Crystal record: MgPb4S5 (R-3m)

The starting structure is a calculated one from the Alexandria database (agm006130200).

The geometry is from r2SCAN (our DFT code, 500 eV cutoff) under symmetry constraints. Values from the hybrid HSE06 (our DFT code) and PBEsol (VASP) follow a separate relaxation.

Computing times, on virtual CPUs of a shared AMD EPYC server
Method | k-points | One run
r2SCAN (our DFT code) | 8×8×8 | 84 s on 1 CPU
r2SCAN (VASP) | 8×8×8 | not given
PBEsol (VASP) | 8×8×8 | not given
MS1 (VASP) | 8×8×8 | not given
r2SCAN+rVV10 (our DFT code) | 8×8×8 | 47 s on 1 CPU
HSE06 (our DFT code) | 8×8×8 | 51 s on 16 CPUs
PBE0 (our DFT code) | 4×4×4 | 66 s on 2 CPUs
One run is the wall time to compute the 10-atom cell from scratch, at fixed geometry with those k-points, plus any analysis of its bands, orbitals and charges, which differs between methods. Semilocal runs correct the energies, forces and stresses of PBE0 (our DFT code) for a coarse k-mesh, and a single run's time leaves them out.

Spin-orbit coupling is left out of the properties listed below, though the crystal holds Pb. The formation energy's elemental references include the S8 molecule.

data_MgPb4S5
_symmetry_space_group_name_H-M 'R-3m'
_symmetry_Int_Tables_number 166
_cell_length_a 4.102
_cell_length_b 4.102
_cell_length_c 51.098
_cell_angle_alpha 90
_cell_angle_beta 90
_cell_angle_gamma 120
loop_
_atom_site_label
_atom_site_fract_x
_atom_site_fract_y
_atom_site_fract_z
Mg1 0 0 0
S1 0 0 0.5
S2 0 0 0.0971
S3 0 0 0.3067
Pb1 0 0 0.2014
Pb2 0 0 0.3958

Mg has 6 S at 2.73 Å; Pb has 6 S at 2.96 to 2.99 Å.

Property | Method and value
Band gap (eV) | r2SCAN gives 0.59, HSE06 gives 0.78, PBEsol gives 0.16
Formation energy (eV/atom) | r2SCAN gives −0.847, HSE06 gives −0.728, PBEsol gives −0.701
Volume per atom (Å³) | r2SCAN gives 24.82, HSE06 gives 24.73, PBEsol gives 24.04
Harmonic-mean electron mass (m_e) | r2SCAN gives 0.280, HSE06 gives 0.270
Harmonic-mean hole mass (m_e) | r2SCAN gives 0.19, HSE06 gives 0.19

In r2SCAN the gap is indirect; the valence edge is mainly S p and Pb s; the conduction edge is mainly Pb p. PBE0 typically makes a semiconductor's gap 0.5 eV too wide. The hybrid PBE0 in our DFT code disagrees on the band gap, giving 1.36 eV.

At 0 K, the machine-learned potential MACE-MPA-0 finds no imaginary vibration in a supercell of 40 atoms.